Relaxed structures: SnO2

One point defect at a time was put into SnO2: O vacancy; O interstitial; H interstitial. The perfect cell has 24 atoms. Its lattice was held, and the atoms relaxed.

A neutral O interstitial in SnO2 (P42/mnm), 24-atom cell, relaxed in PBEsol (VASP):
25
Lattice="-4.7731 4.7731 0 -4.7731 -4.7731 0 4.7731 0 6.4332" pbc="T T T"
O -3.415 1.584 0.025
O -6.145 3.139 0.013
O -6.203 -1.485 0.097
Sn -4.732 -0.005 0.092
O -8.059 1.37 0.079
O -1.379 0.535 1.219
Sn -2.35 -2.423 1.673
O -3.807 -0.965 1.673
O -5.664 0.891 1.672
Sn -2.415 2.416 1.673
O -3.86 3.861 1.672
O -0.537 1.378 2.127
O -3.29 1.433 3.248
O -3.139 -3.401 3.332
O -1.369 -1.489 3.266
Sn -4.768 -0.041 3.253
O -1.584 3.415 3.321
Sn 0.151 -0.093 3.383
O -3.763 -0.98 4.79
O -0.814 -3.867 4.875
Sn -2.271 -2.422 4.895
O -0.907 0.813 4.903
Sn -2.351 2.272 4.884
O 0.981 -1.009 4.988
Sn 0.092 4.622 6.395
